Relaxed structures from a DFT study of interstitial P in ZnInGaO4 (R3m)

They can include metastable forms and reference structures, such as a clean host or a free molecule. Learned potentials proposed many of the starting structures, and made any amorphous part.

A periodic cell (Ga9In9O36PZn9, charge -1), relaxed in r2SCAN:
64
Lattice="-4.966 -8.6013 0 4.966 -8.6013 0 -1.6553 -4.7785 8.5883" pbc="T T T"
O -1.603 -6.655 0.496
O 0.135 -15.465 0.575
O 1.795 -12.34 0.556
O -3.286 -9.493 0.594
O 3.341 -9.521 0.564
O 0.047 -9.403 0.588
O 1.702 -6.686 0.552
O -0.128 -3.791 0.582
O -2.429 -12.378 0.86
O 1.682 -14.299 2.348
Ga 0.04 -15.268 2.493
Ga 1.624 -12.39 2.467
O -0.087 -11.432 2.49
O -1.647 -8.566 2.515
O 1.679 -8.568 2.476
Ga 1.701 -6.663 2.532
Ga -1.63 -6.642 2.453
O 0.052 -5.695 2.476
Ga -0.025 -3.774 2.519
O -0.008 -17.196 2.61
O -1.614 -14.297 2.553
Ga -1.765 -12.363 2.621
O 3.294 -11.407 2.625
Ga -3.313 -9.499 2.551
Ga 0.017 -9.504 2.555
Ga 3.304 -9.513 2.569
O -3.43 -11.349 2.743
O 0.09 -15.218 4.391
O 1.598 -12.488 4.355
O -1.663 -6.629 4.378
O -1.709 -18.086 4.522
O -3.307 -15.322 4.493
O -4.961 -12.438 4.479
O -1.711 -12.386 4.509
O -3.268 -9.508 4.507
O 0.047 -9.5 4.492
In 0.04 -17.169 5.442
In 3.314 -11.48 5.38
In -1.632 -14.309 5.456
In 1.668 -14.302 5.52
In -0.029 -11.472 5.457
In -1.647 -8.554 5.476
In 0.005 -5.714 5.476
In -3.339 -11.424 5.612
In 1.657 -8.588 5.811
O 1.659 -10.865 6.449
O -1.349 -16.068 6.503
O -3.308 -13.37 6.59
O -0.004 -13.362 6.582
O -4.995 -10.477 6.59
O -1.634 -10.471 6.596
O -3.279 -7.594 6.558
O -0.206 -7.498 6.584
O -1.648 -4.771 6.556
P -2.907 -17.396 8.332
Zn 1.785 -10.977 8.39
Zn 1.672 -16.157 8.479
Zn -1.306 -15.947 8.473
Zn -3.29 -13.346 8.544
Zn 0.038 -13.329 8.535
Zn -0.358 -7.43 8.478
Zn -1.622 -4.845 8.487
Zn -0.006 -19.052 8.566
Zn -1.582 -10.467 8.562

A periodic cell (Ga9In9O36PZn9, charge +1), relaxed in r2SCAN:
64
Lattice="-4.966 -8.6013 0 4.966 -8.6013 0 -1.6553 -4.7785 8.5883" pbc="T T T"
Zn 1.689 -8.537 0.013
Zn -3.296 -5.931 0.104
Zn -0.348 -11.183 0.304
O -3.302 -9.542 0.539
O 1.696 -6.637 0.542
O -0.037 -3.804 0.544
O -0.05 -15.363 0.593
O -1.793 -12.404 0.622
O 3.334 -9.532 0.566
O -0.015 -9.353 0.623
O -1.58 -6.678 0.597
O 1.644 -14.205 2.314
O 3.178 -11.521 2.329
O 0.033 -11.459 2.392
Ga -0.015 -15.249 2.495
O -1.649 -14.303 2.522
O -3.361 -11.461 2.525
Ga -3.276 -9.57 2.471
Ga 3.281 -9.582 2.5
O -1.675 -8.56 2.538
O 1.676 -8.563 2.51
Ga 1.681 -6.659 2.497
Ga -1.624 -6.646 2.524
O 0.041 -5.711 2.525
Ga -0.049 -3.812 2.505
Ga -1.715 -12.416 2.562
Ga 0.001 -9.461 2.561
O 0.02 -17.204 2.677
Ga 1.614 -12.396 2.778
O 0.045 -15.147 4.421
O -5.034 -12.382 4.433
O 3.23 -9.653 4.423
O -3.17 -9.64 4.425
O -1.678 -6.627 4.423
O -3.257 -15.308 4.464
O -1.622 -12.4 4.469
O -0.012 -9.593 4.452
O 1.642 -12.414 4.603
In 0.162 -17.161 5.092
In -1.644 -14.316 5.538
In -3.299 -11.501 5.545
In -1.613 -8.586 5.534
In 1.617 -8.621 5.486
In 0.008 -5.712 5.484
In 1.686 -14.311 5.638
In -0.041 -11.479 5.643
In 3.331 -11.441 5.68
O -3.298 -13.413 6.567
O -0.022 -13.414 6.648
O -1.669 -10.494 6.616
O 1.565 -10.512 6.599
O -3.162 -7.591 6.554
O 0.014 -7.624 6.559
O -1.622 -4.789 6.618
O -4.863 -10.896 6.77
O -1.957 -16.028 6.88
P -1.007 -17.451 7.167
Zn -3.262 -19.043 8.546
O -0.142 -17.068 8.512
Zn -3.342 -13.307 8.511
Zn -3.273 -7.591 8.492
Zn -0.077 -7.633 8.514
Zn -1.649 -4.802 8.545
Zn -1.619 -10.486 8.563

A periodic cell (Ga9In9O36PZn9, charge +3), relaxed in r2SCAN:
64
Lattice="-4.966 -8.6013 0 4.966 -8.6013 0 -1.6553 -4.7785 8.5883" pbc="T T T"
Zn -1.596 -14.271 0.003
O 3.265 -9.57 0.117
Zn 1.296 -8.322 0.285
Zn -1.567 -3.28 0.274
O -1.594 -12.379 0.549
O -1.624 -6.673 0.544
O 0.012 -15.32 0.557
O 1.644 -12.579 0.593
O -3.345 -9.551 0.551
O -0.159 -9.495 0.589
O 1.689 -6.539 0.577
O 0.172 -3.844 0.601
O -0.097 -17.268 2.426
O 3.341 -11.419 2.365
O 1.702 -8.607 2.364
Ga -0.015 -15.328 2.49
O -1.625 -14.305 2.543
Ga -1.597 -12.396 2.508
Ga 1.646 -12.415 2.505
O 0.034 -11.433 2.467
Ga -3.335 -9.539 2.515
Ga -0.044 -9.544 2.535
Ga -1.609 -6.705 2.479
O 0.013 -5.716 2.527
O -3.235 -11.434 2.624
O -1.694 -8.597 2.558
Ga 1.679 -6.63 2.56
Ga 0.09 -3.811 2.576
O 1.679 -14.356 2.667
Ga 3.275 -9.573 2.706
O 0 -15.349 4.447
O 1.676 -12.301 4.428
O 0.069 -9.529 4.442
O -1.547 -6.754 4.448
O -3.323 -15.341 4.457
O -4.968 -12.386 4.475
O -1.525 -12.437 4.523
O -3.327 -9.451 4.524
O -1.707 -18.195 4.55
In 1.768 -14.279 5.071
In -1.687 -14.371 5.439
In -0.052 -17.226 5.533
In -3.28 -11.453 5.502
In 0.043 -11.402 5.513
In -1.588 -8.614 5.465
In 3.337 -11.475 5.641
In 1.64 -8.598 5.641
In 0.034 -5.718 5.553
O -1.672 -4.807 6.506
O -1.676 -16.239 6.571
O -3.261 -13.366 6.559
O -4.923 -10.489 6.602
O -1.631 -10.478 6.572
O 1.635 -10.545 6.637
O -0.035 -7.641 6.603
O 1.503 -15.922 6.733
O 0.22 -13.669 6.682
P 0.59 -14.928 7.639
Zn -4.874 -16.212 8.549
Zn -3.415 -13.351 8.514
Zn -4.968 -10.61 8.538
Zn -1.641 -10.485 8.537
Zn -1.605 -4.762 8.472
Zn -1.594 -16.193 8.572

A periodic cell (Ga9In9O36PZn9, charge +5), relaxed in r2SCAN:
64
Lattice="-4.966 -8.6013 0 4.966 -8.6013 0 -1.6553 -4.7785 8.5883" pbc="T T T"
Zn 1.596 -8.527 0.009
Zn 3.217 -5.719 0.01
O 1.623 -12.406 0.196
Zn -0.315 -11.285 0.211
Zn -3.282 -6.009 0.234
Zn -1.401 -2.753 0.234
O -0.062 -15.296 0.504
O -1.762 -12.425 0.541
O -3.313 -9.556 0.504
O -0.052 -9.462 0.54
O 3.284 -9.5 0.503
O -1.577 -6.7 0.611
O 1.589 -6.65 0.586
O 0.049 -3.886 0.612
O 0.047 -11.493 2.333
Ga -0.047 -15.184 2.428
O 1.65 -14.234 2.37
O 3.223 -11.512 2.371
Ga -3.255 -9.588 2.402
Ga 3.196 -9.568 2.428
O -0.032 -17.183 2.509
O -1.698 -14.311 2.489
Ga -1.685 -12.42 2.514
Ga -0.016 -9.531 2.513
O 1.615 -8.573 2.487
Ga 1.634 -6.675 2.542
O -3.332 -11.472 2.574
O -1.662 -8.579 2.574
Ga -1.656 -6.681 2.587
Ga -0.007 -3.826 2.587
Ga 1.617 -12.4 2.768
O -0.014 -5.725 2.797
O 0.021 -15.143 4.404
O -1.577 -12.382 4.433
O -3.269 -9.58 4.416
O 0.004 -9.645 4.432
O 3.194 -9.647 4.404
In -0.05 -17.172 4.644
O -3.193 -15.358 4.558
O 1.618 -12.402 4.594
O -5.037 -12.259 4.559
O -1.833 -6.71 4.559
In -3.253 -11.474 5.427
In -1.62 -8.647 5.426
In -1.653 -14.248 5.496
In 1.581 -8.647 5.496
In -0.019 -5.722 5.486
In 1.614 -14.291 5.645
In 3.251 -11.453 5.644
In -0.028 -11.45 5.657
O -3.331 -13.334 6.536
O -0.049 -7.649 6.536
O -0.048 -13.408 6.634
O -1.733 -10.466 6.574
O 1.658 -10.455 6.635
O -1.657 -4.775 6.606
O -1.296 -16.452 6.727
O -0.031 -18.646 6.752
O 1.236 -16.449 6.755
P -0.035 -17.18 7.267
Zn -3.336 -13.332 8.492
Zn -1.66 -10.51 8.522
Zn -0.053 -7.648 8.492
Zn -1.655 -4.778 8.543

A periodic cell (Ga9In9O36PZn9, atomic moments summing to 0.8 μB), relaxed in r2SCAN:
64
Lattice="-4.966 -8.6013 0 4.966 -8.6013 0 -1.6553 -4.7785 8.5883" pbc="T T T"
O -1.621 -6.674 0.512
O 0.106 -15.421 0.578
O 1.857 -12.381 0.585
O -3.302 -9.491 0.586
O 0.022 -9.455 0.574
O 3.33 -9.518 0.565
O 1.648 -6.685 0.559
O -0.092 -3.803 0.591
O -2.268 -12.33 0.724
O 1.672 -14.305 2.391
O -0.061 -11.463 2.427
Ga 0.026 -15.261 2.513
O -1.637 -14.289 2.476
Ga 1.655 -12.4 2.507
Ga -3.32 -9.511 2.546
Ga 0.004 -9.53 2.546
O -1.65 -8.581 2.518
O 1.659 -8.572 2.478
Ga -1.64 -6.655 2.467
Ga 1.674 -6.664 2.54
O 0.032 -5.696 2.501
Ga -0.024 -3.778 2.537
O -0.014 -17.189 2.601
Ga -1.741 -12.372 2.597
O -3.388 -11.384 2.646
O 3.307 -11.398 2.631
Ga 3.297 -9.508 2.57
O 0.047 -15.207 4.408
O 1.603 -12.448 4.398
O -1.675 -6.634 4.393
O -1.723 -18.076 4.533
O -3.298 -15.301 4.491
O -4.956 -12.409 4.486
O -1.697 -12.382 4.492
O -3.293 -9.529 4.494
O 0.034 -9.531 4.485
In 3.308 -11.461 5.43
In 0.029 -17.161 5.453
In -1.641 -14.282 5.491
In 1.656 -14.298 5.525
In -0.036 -11.469 5.498
In -1.666 -8.558 5.467
In -0.012 -5.699 5.477
In -3.337 -11.424 5.612
In 1.622 -8.56 5.698
O 1.644 -10.835 6.536
O -1.34 -16.039 6.553
O -3.319 -13.366 6.592
O -0.004 -13.35 6.601
O -5 -10.465 6.596
O -1.649 -10.463 6.596
O -3.288 -7.596 6.559
O -0.199 -7.505 6.571
O -1.657 -4.76 6.565
P -2.825 -17.388 8.184
Zn 1.73 -11.043 8.449
Zn -1.145 -15.96 8.497
Zn -3.303 -13.357 8.545
Zn -3.251 -7.559 8.485
Zn -0.357 -7.432 8.473
Zn -1.626 -4.828 8.499
Zn 0.006 -19.068 8.567
Zn 0.016 -13.342 8.552
Zn -1.631 -10.47 8.556

A periodic cell (Ga9In9O36PZn9, charge +2, atomic moments summing to 0.7 μB), relaxed in r2SCAN:
64
Lattice="-4.966 -8.6013 0 4.966 -8.6013 0 -1.6553 -4.7785 8.5883" pbc="T T T"
Zn 1.681 -8.553 0.006
Zn -3.285 -5.973 0.098
Zn -0.405 -11.157 0.344
O -3.296 -9.548 0.52
O -0.045 -3.812 0.547
O -0.054 -15.345 0.572
O -1.782 -12.434 0.61
O 3.329 -9.54 0.556
O -0.01 -9.349 0.633
O -1.582 -6.683 0.61
O 1.674 -6.662 0.554
O 1.64 -14.202 2.324
O 3.177 -11.52 2.345
O 0.032 -11.464 2.389
Ga -3.26 -9.585 2.443
Ga -0.02 -15.232 2.482
O -1.662 -14.31 2.519
O -3.359 -11.472 2.494
Ga 3.279 -9.583 2.487
O -1.673 -8.563 2.54
O 1.678 -8.571 2.543
Ga -1.629 -6.652 2.545
Ga 1.67 -6.666 2.51
Ga -0.046 -3.819 2.513
O 0.029 -17.199 2.633
Ga -1.718 -12.423 2.571
Ga 0 -9.464 2.573
O 0.034 -5.717 2.551
Ga 1.609 -12.395 2.792
O -1.684 -18.226 4.431
O 0.027 -15.159 4.42
O -5.019 -12.378 4.448
O -3.164 -9.661 4.409
O -1.691 -6.641 4.446
O -3.245 -15.308 4.487
O -1.615 -12.379 4.474
O -0.015 -9.606 4.462
O 1.641 -12.408 4.617
In 0.174 -17.183 4.965
In 1.6 -8.623 5.446
In -1.647 -14.274 5.509
In -1.626 -8.599 5.541
In 0.007 -5.718 5.493
In 1.677 -14.323 5.643
In -3.295 -11.489 5.561
In -0.018 -11.46 5.663
In 3.338 -11.461 5.657
O -3.244 -7.638 6.541
O -3.299 -13.401 6.575
O -0.024 -13.409 6.643
O -1.659 -10.496 6.631
O 1.642 -10.464 6.614
O 0.011 -7.635 6.559
O -1.626 -4.799 6.619
O -4.895 -10.784 6.752
O -1.914 -16.037 6.915
P -0.906 -17.309 7.118
O -0.185 -17.093 8.503
Zn -3.336 -13.306 8.52
Zn -3.251 -7.588 8.498
Zn -0.075 -7.648 8.518
Zn -1.648 -4.802 8.546
Zn -3.314 -19.085 8.573
Zn -1.628 -10.492 8.578

A periodic cell (Ga9In9O36PZn9, charge +4, atomic moments summing to 0.7 μB), relaxed in r2SCAN:
64
Lattice="-4.966 -8.6013 0 4.966 -8.6013 0 -1.6553 -4.7785 8.5883" pbc="T T T"
Zn 1.594 -8.528 0.009
Zn 3.217 -5.716 0.009
O 1.627 -12.409 0.201
Zn -0.307 -11.29 0.203
Zn -3.281 -6.018 0.227
Zn -1.393 -2.751 0.228
O -0.066 -15.296 0.501
O -1.761 -12.423 0.541
O -3.314 -9.555 0.505
O -0.053 -9.464 0.54
O 3.282 -9.497 0.501
O -1.572 -6.705 0.611
O 1.591 -6.652 0.584
O 0.055 -3.888 0.612
O 0.046 -11.493 2.331
Ga -0.047 -15.18 2.426
O 1.651 -14.233 2.361
O 3.222 -11.514 2.362
Ga -3.257 -9.587 2.407
Ga 3.192 -9.57 2.426
O -0.035 -17.181 2.506
O -1.701 -14.307 2.488
Ga -1.685 -12.416 2.516
Ga -0.02 -9.532 2.515
O 1.61 -8.572 2.487
Ga 1.631 -6.674 2.54
O -3.332 -11.47 2.571
O -1.664 -8.58 2.571
Ga -1.656 -6.681 2.586
Ga -0.007 -3.825 2.586
Ga 1.618 -12.401 2.768
O -0.015 -5.725 2.789
O 0.022 -15.134 4.402
O -1.579 -12.377 4.436
O 3.187 -9.653 4.402
O -3.273 -9.578 4.418
O -0.002 -9.644 4.435
In -0.06 -17.166 4.639
O -3.197 -15.355 4.552
O 1.618 -12.401 4.596
O -5.039 -12.261 4.553
O -1.833 -6.706 4.553
In -3.262 -11.472 5.435
In -1.627 -8.64 5.434
In -1.656 -14.247 5.498
In 1.579 -8.642 5.498
In -0.019 -5.722 5.48
In 3.255 -11.454 5.65
In 1.616 -14.293 5.65
In -0.029 -11.45 5.664
O -3.335 -13.334 6.538
O -0.05 -7.646 6.538
O -0.048 -13.407 6.638
O -1.735 -10.465 6.578
O 1.657 -10.454 6.638
O -1.653 -4.778 6.607
O -1.285 -16.459 6.73
O -0.018 -18.657 6.763
O 1.252 -16.458 6.765
P -0.023 -17.188 7.27
Zn -3.337 -13.336 8.492
Zn -1.659 -10.511 8.524
Zn -0.051 -7.645 8.493
Zn -1.655 -4.779 8.543

A periodic cell (Ga9In9O36PZn9, charge +3), relaxed in r2SCAN:
64
Lattice="-4.966 -8.6013 0 4.966 -8.6013 0 -1.6553 -4.7785 8.5883" pbc="T T T"
Zn 0.047 -5.782 0
Zn 1.59 -14.288 0.055
Zn 3.231 -11.463 0.052
O -3.21 -9.608 0.081
Zn -1.34 -8.425 0.342
Zn 1.656 -3.281 0.321
O -0.01 -15.36 0.545
O 3.346 -9.539 0.542
O 1.552 -12.378 0.567
O 1.67 -6.715 0.613
O -1.642 -6.599 0.585
O -0.081 -3.906 0.581
O -1.581 -12.604 0.667
O 0.166 -9.557 0.668
O 0.154 -17.306 2.356
O -3.287 -11.438 2.391
O -1.685 -8.657 2.404
Ga 0.049 -15.369 2.499
O 1.642 -14.328 2.459
Ga 1.618 -12.415 2.526
O 3.288 -11.482 2.455
Ga 3.39 -9.582 2.496
Ga -1.708 -6.681 2.537
Ga 1.699 -6.733 2.532
Ga -0.043 -3.801 2.533
Ga -1.621 -12.494 2.609
Ga 0.061 -9.577 2.611
O -1.601 -14.408 2.679
O -0.039 -11.463 2.682
O 1.73 -8.64 2.677
O -0.016 -5.739 2.67
Ga -3.263 -9.601 2.776
O -1.492 -18.217 4.443
O 0.117 -15.427 4.444
O -4.892 -12.298 4.449
O -3.32 -15.308 4.481
O 1.677 -12.451 4.471
O -1.74 -6.838 4.451
O -1.767 -12.454 4.558
O -3.257 -9.607 4.607
O -0.044 -9.469 4.559
In -0.121 -5.679 5.072
In -1.553 -14.431 5.367
In 1.777 -8.67 5.367
In 0.015 -11.492 5.511
In 1.649 -14.357 5.574
In 3.312 -11.475 5.574
In 0.052 -17.252 5.662
In -3.308 -11.481 5.679
In -1.659 -8.623 5.677
O -1.626 -16.281 6.527
O -1.606 -4.822 6.487
O -0.043 -13.411 6.567
O 1.649 -10.484 6.568
O -3.487 -13.701 6.679
O -4.944 -10.581 6.682
O -1.61 -10.555 6.652
O -3.256 -7.656 6.68
O 0.165 -7.357 6.695
P -3.866 -14.985 7.586
Zn -1.731 -16.223 8.526
Zn 0.075 -13.388 8.522
Zn 1.692 -10.609 8.52
Zn -1.673 -4.788 8.468

A periodic cell (Ga9In9O36PZn9, charge +3), relaxed in r2SCAN:
64
Lattice="-4.966 -8.6013 0 4.966 -8.6013 0 -1.6553 -4.7785 8.5883" pbc="T T T"
Zn -4.76 -8.537 0.129
Zn -1.62 -3.098 0.127
Zn 1.453 -8.493 0.167
O 3.313 -9.571 0.376
O 0.025 -15.21 0.499
O 1.585 -12.512 0.499
O -1.649 -12.44 0.517
O -1.672 -6.692 0.477
O -3.224 -9.619 0.584
O -0.074 -9.62 0.576
O 1.658 -6.608 0.578
O 0.086 -3.885 0.584
Ga -1.568 -6.75 2.343
O -0.02 -17.216 2.39
Ga -0.086 -15.322 2.36
Ga 1.627 -12.355 2.36
O 3.301 -11.462 2.385
O 1.663 -8.614 2.408
O -1.652 -14.349 2.544
Ga -1.649 -12.438 2.49
O 0.004 -11.481 2.544
Ga -3.277 -9.584 2.521
Ga -0.017 -9.583 2.535
Ga 3.304 -9.565 2.496
Ga 1.66 -6.675 2.537
Ga 0.031 -3.852 2.521
O 1.667 -14.354 2.648
O -3.291 -11.49 2.575
O -1.634 -8.591 2.559
O -0.008 -5.772 2.564
O 0.242 -15.198 4.31
O 1.686 -12.699 4.31
O -1.887 -6.57 4.34
O -1.643 -18.181 4.431
P 1.665 -14.354 4.445
O -3.328 -9.51 4.441
O -0.06 -3.849 4.441
O -3.304 -15.309 4.472
O -1.614 -12.461 4.458
O 0.007 -9.57 4.471
In 0.017 -17.237 5.548
In -3.308 -11.483 5.454
In 3.338 -11.487 5.548
In -1.676 -8.634 5.544
In 1.658 -8.615 5.499
In 0.011 -5.716 5.544
In -1.677 -14.308 5.554
In -0.046 -11.481 5.551
O -1.6 -16.227 6.515
O 1.654 -10.588 6.517
O -4.948 -10.536 6.518
O -0.058 -7.623 6.531
O -3.325 -13.36 6.561
O -1.689 -10.525 6.559
O -3.313 -7.878 6.746
O -1.464 -4.68 6.747
O -0.209 -13.27 6.762
In 1.637 -14.337 6.853
Zn -4.945 -10.544 8.416
Zn -1.69 -16.254 8.494
Zn -3.304 -13.414 8.49
Zn -1.635 -10.517 8.487
Zn 1.63 -10.498 8.497
Zn 0.013 -7.666 8.523

A periodic cell (Ga9In9O36PZn9, charge +2, atomic moments summing to 0.7 μB), relaxed in r2SCAN:
64
Lattice="-4.966 -8.6013 0 4.966 -8.6013 0 -1.6553 -4.7785 8.5883" pbc="T T T"
Zn -1.721 -8.597 0.024
Zn 1.618 -2.867 0.007
O 1.59 -6.653 0.184
Zn -0.756 -13.946 0.465
O -0.037 -3.838 0.532
O 1.6 -12.459 0.59
O -1.588 -12.269 0.603
O -3.356 -9.571 0.557
O -0.035 -9.557 0.571
O 3.32 -9.618 0.565
O -1.57 -6.694 0.57
O 0.439 -15.418 0.746
O -1.592 -14.375 2.376
O 1.667 -8.526 2.375
O 0.112 -5.786 2.431
Ga -1.701 -12.387 2.539
O -3.347 -11.484 2.459
Ga -3.341 -9.575 2.51
Ga 3.281 -9.585 2.525
Ga -0.016 -9.51 2.513
O -1.687 -8.6 2.483
Ga -1.596 -6.696 2.545
Ga -0.002 -3.867 2.493
O -0.05 -17.264 2.617
Ga 0.134 -15.373 2.648
Ga 1.66 -12.439 2.554
O 3.308 -11.496 2.553
O 1.745 -14.317 2.667
O -0.01 -11.455 2.655
Ga 1.725 -6.678 2.652
O -4.951 -12.503 4.434
O -1.789 -12.549 4.421
O 0.012 -9.482 4.435
O -3.282 -15.294 4.522
O -0.029 -15.306 4.52
O 1.636 -12.426 4.509
O -3.333 -9.598 4.456
O 3.173 -9.605 4.509
O -1.599 -6.71 4.497
In -0.161 -11.504 5.205
In 3.345 -11.54 5.408
In -0.027 -17.247 5.502
In -3.37 -11.502 5.537
In -1.695 -8.61 5.535
In -1.687 -14.374 5.64
In 1.651 -14.36 5.553
In 1.605 -8.579 5.567
In -0.006 -5.761 5.613
O -1.701 -10.548 6.486
O -1.679 -16.326 6.614
O -3.344 -13.388 6.645
O -0.065 -13.388 6.564
O 1.272 -10.621 6.59
O -5.052 -10.541 6.579
O -3.355 -7.673 6.6
O -0.016 -7.687 6.637
O -1.666 -4.765 6.586
P 1.257 -11.497 7.911
Zn -1.749 -10.442 8.434
Zn -1.597 -16.158 8.531
Zn -0.025 -13.611 8.541
Zn -4.756 -10.512 8.506
Zn 3.298 -13.387 8.555
Zn -3.326 -7.677 8.555

A periodic cell (Ga9In9O36PZn9, charge +4, atomic moments summing to 0.7 μB), relaxed in r2SCAN:
64
Lattice="-4.966 -8.6013 0 4.966 -8.6013 0 -1.6553 -4.7785 8.5883" pbc="T T T"
Zn -0.021 -17.13 0.074
Zn -3.268 -11.465 0.115
Zn 1.778 -9.005 0.091
Zn -1.739 -8.797 0.161
O -1.295 -6.338 0.343
O 1.248 -6.343 0.447
O -0.024 -4.082 0.42
O -0.038 -15.228 0.571
O -1.628 -12.398 0.632
O 1.609 -12.37 0.629
O 3.441 -9.664 0.636
O -3.405 -9.579 0.622
O 0.001 -9.598 0.596
P -0.044 -5.565 0.725
O -1.67 -8.466 2.32
O 1.69 -8.51 2.331
O -1.731 -14.363 2.45
O 1.724 -14.364 2.381
O -0.057 -5.633 2.38
Ga -0.005 -15.255 2.533
O -3.388 -11.475 2.47
O 3.359 -11.496 2.492
O -0.016 -17.146 2.583
Ga -1.667 -12.418 2.562
Ga 1.662 -12.42 2.567
Ga 3.342 -9.552 2.597
Ga -3.35 -9.508 2.569
Ga 0.004 -9.495 2.551
O -0.002 -11.423 2.717
Ga 1.715 -6.726 2.799
Ga -1.76 -6.71 2.886
Ga -0.017 -3.678 2.905
O -0.001 -9.348 4.449
O -1.709 -18.158 4.503
O 0.045 -15.185 4.479
O -1.729 -12.466 4.481
O 1.723 -12.472 4.499
O -3.253 -9.483 4.468
O -3.418 -15.215 4.62
O -4.961 -12.474 4.706
O -1.592 -6.633 4.677
In 0.036 -11.376 5.223
In -0.007 -17.158 5.511
In -1.639 -14.347 5.524
In -3.332 -11.356 5.54
In 1.644 -14.29 5.692
In 3.27 -11.417 5.713
In -1.644 -8.582 5.716
In 1.645 -8.585 5.675
In 0.009 -5.697 5.893
O -1.578 -10.567 6.51
O -1.646 -16.209 6.606
O 1.548 -10.516 6.625
O -4.961 -10.44 6.643
O -3.341 -7.629 6.655
O -1.693 -4.724 6.727
O -0.063 -13.305 6.751
O -3.163 -13.24 6.819
O 0.005 -7.641 6.769
Zn -1.511 -12.217 7.519
Zn -1.671 -16.274 8.545
Zn -3.304 -19.033 8.56
Zn -0.084 -19.01 8.587
Zn 1.581 -16.285 8.587

A periodic cell (Ga9In9O36PZn9, charge +2, atomic moments summing to 0.7 μB), relaxed in r2SCAN:
64
Lattice="-4.966 -8.6013 0 4.966 -8.6013 0 -1.6553 -4.7785 8.5883" pbc="T T T"
Zn -1.624 -2.83 0.024
Zn 1.388 -14.141 0.235
Zn -1.592 -8.902 0.209
O -1.622 -12.42 0.526
O -0.086 -15.305 0.605
O 1.673 -12.307 0.618
O -3.363 -9.635 0.573
O 0.133 -9.596 0.623
O 3.328 -9.537 0.56
O 1.655 -6.692 0.553
O 0.037 -3.829 0.554
O -1.636 -8.499 2.317
O -0.113 -5.817 2.329
O 1.725 -14.368 2.372
Ga -1.572 -12.464 2.44
O -0.002 -17.183 2.502
O -1.673 -14.347 2.506
O 0.024 -11.455 2.547
O 3.341 -11.446 2.515
Ga -3.329 -9.492 2.47
Ga 3.336 -9.542 2.519
Ga 1.638 -6.684 2.513
Ga -0.029 -3.87 2.476
Ga -0.027 -15.296 2.563
Ga 1.686 -12.38 2.565
O -3.264 -11.465 2.637
Ga 0.068 -9.544 2.56
O 1.709 -8.574 2.593
Ga -1.675 -6.693 2.793
O -1.487 -12.526 4.407
O -3.259 -9.354 4.395
O -0.043 -3.923 4.402
O -1.575 -18.176 4.492
O 0.045 -15.269 4.478
O -3.343 -15.204 4.473
O 1.678 -12.482 4.47
O -0.021 -9.507 4.451
O -1.669 -6.698 4.616
In -3.135 -11.377 4.873
In 0.06 -11.457 5.543
In 3.303 -11.489 5.503
In 1.679 -8.585 5.488
In 0.014 -17.173 5.568
In -1.635 -14.343 5.554
In 0.001 -5.733 5.625
In 1.63 -14.337 5.661
In -1.616 -8.588 5.678
O -1.654 -16.234 6.586
O -0.021 -13.364 6.624
O -1.524 -10.484 6.558
O 1.69 -10.492 6.567
O 0.063 -7.638 6.618
O -1.673 -4.765 6.624
O -3.326 -7.674 6.659
O -3.301 -13.53 6.843
O -5.136 -10.44 6.834
P -4.021 -11.829 7.017
Zn -1.63 -16.228 8.538
O -3.423 -11.496 8.456
Zn -1.567 -10.49 8.502
Zn 1.624 -10.521 8.524
Zn 0.025 -7.692 8.545
Zn -1.657 -21.959 8.584
Zn 0.047 -13.36 8.57

A periodic cell (Ga9In9O36PZn9, charge +2, atomic moments summing to 0.7 μB), relaxed in r2SCAN:
64
Lattice="-4.966 -8.6013 0 4.966 -8.6013 0 -1.6553 -4.7785 8.5883" pbc="T T T"
Zn -0.031 -5.799 0.005
O -1.616 -12.539 0.224
Zn 0.881 -10.909 0.437
O -0.004 -15.332 0.538
O -3.354 -9.569 0.524
O -1.697 -6.709 0.547
O 1.842 -12.504 0.603
O 3.229 -9.627 0.553
O 1.706 -6.631 0.562
O 0.025 -3.885 0.551
O 0.154 -9.146 0.695
O -3.234 -11.531 2.372
O 0.032 -11.44 2.354
O -0.013 -17.235 2.472
Ga -0.031 -15.326 2.506
O -1.628 -14.264 2.468
O 3.353 -11.51 2.547
Ga -3.33 -9.603 2.495
Ga 3.329 -9.606 2.524
O -1.721 -8.619 2.487
Ga -1.686 -6.714 2.502
Ga 1.674 -6.661 2.505
O -0.01 -5.776 2.476
Ga 0.038 -3.87 2.53
O 1.609 -14.388 2.551
Ga 1.711 -12.497 2.579
Ga -1.595 -12.399 2.587
Ga -0.032 -9.46 2.563
O 1.706 -8.587 2.715
O -3.33 -9.651 4.435
O -0.125 -9.658 4.428
O -1.611 -18.231 4.467
O -0.106 -15.384 4.493
O -3.306 -15.254 4.458
O -4.923 -12.468 4.466
O 1.608 -12.463 4.467
O -1.636 -12.392 4.472
O -1.678 -6.728 4.451
In 1.563 -8.7 5.202
In 0.011 -17.301 5.489
In 1.627 -14.391 5.491
In -1.686 -14.303 5.452
In 3.307 -11.537 5.52
In -1.721 -8.648 5.518
In -0.03 -5.772 5.546
In -3.325 -11.504 5.6
In -0.027 -11.511 5.597
O 1.63 -10.547 6.497
O -0.045 -7.73 6.504
O -1.93 -16.508 6.599
O -0.037 -13.468 6.573
O -3.3 -13.419 6.595
O -5.002 -10.544 6.601
O -1.68 -10.54 6.627
O -3.386 -7.69 6.574
O -1.701 -4.83 6.593
P -2.68 -16.128 7.955
Zn 1.705 -10.663 8.429
Zn 0.139 -13.205 8.474
Zn -4.987 -10.553 8.549
Zn -3.173 -7.706 8.508
Zn -0.203 -7.586 8.467
Zn -3.325 -13.392 8.574
Zn 3.286 -13.405 8.56
